Computed properties of Fe5GaZn2 (P4/mmm)

This crystal was derived from Fe5GaAl2 (I4/mmm) by rearranging the Al and Ga atoms into a pattern of space group P4/mmm, then replacing Al by Zn.

We optimised the atoms and lattice with plane-wave PBEsol in VASP, keeping the symmetry. For comparison we relaxed it with the machine-learned potential SevenNet-0.

Computing times, on virtual CPUs of a shared Intel Xeon server
Method | k-points | One run
PBEsol (VASP) | 6×6×6 | not given
SevenNet-0 | n/a | under 1 s on 1 CPU
PBEsol+DMFT (w2dynamics) | 8×8×6 | 13 min on 16 CPUs
One run is the wall time to compute the 16-atom cell from scratch, at fixed geometry with those k-points, plus any analysis of its bands, orbitals and charges, which differs between methods. DMFT's k-points and times are for primitive cells, which can have fewer atoms, and one run covers its bands and all the iterations of its loop.

The cell's proportions changed by 42% as it relaxed. The density of states is a broadened average over interpolated bands, and can be 20% or more from the value at the Fermi level itself. Bulk Fe5GaZn2 was computed with parallel spins. At its relaxed geometry under PBEsol, the lower of two antiparallel starts ends about 85 meV per magnetic atom higher, and no other order was tried.

The crystal is tetragonal (P4/mmm). Its primitive cell in POSCAR format:
Fe5GaZn2
1.0
0 7.2433 0
5.1027 0 0
0 0 -5.1027
Zn Ga Fe
4 2 10
Direct
0.5 0 0
0 0.5 0.5
0 0.5 0
0 0 0.5
0.5 0 0.5
0.5 0.5 0
0 0 0
0.5 0.5 0.5
0.2496 0.2494 0.7506
0.7504 0.7506 0.2494
0.2496 0.7506 0.7506
0.7504 0.2494 0.2494
0.2496 0.2494 0.2494
0.7504 0.7506 0.7506
0.7504 0.2494 0.7506
0.2496 0.7506 0.2494

Formation energy (eV/atom): PBEsol gives −0.049, SevenNet-0 gives −0.092
Spin moment per atom (μB): PBEsol gives 1.38
Volume per atom (Å³): PBEsol gives 11.79, SevenNet-0 gives 12.57
Bulk modulus (GPa): SevenNet-0 gives 157
Density of states within 0.4 eV of E_F (states/eV per atom): PBEsol gives 0.64

It has no band gap in PBEsol, and the states at the Fermi level are mainly Fe d. Dynamical mean-field theory (PBEsol+DMFT in w2dynamics; U = 6.6 eV and J = 0.82 eV on Fe d) describes the paramagnet at 600 K. Such results depend on U and J. The paramagnet is a bad metal, in which d electrons of Fe scatter too strongly to form quasiparticles, so it has no mass enhancement. It has unscreened d moments of up to 1.9 μB.

At 0 K, SevenNet-0 finds no imaginary vibration in a supercell of 64 atoms.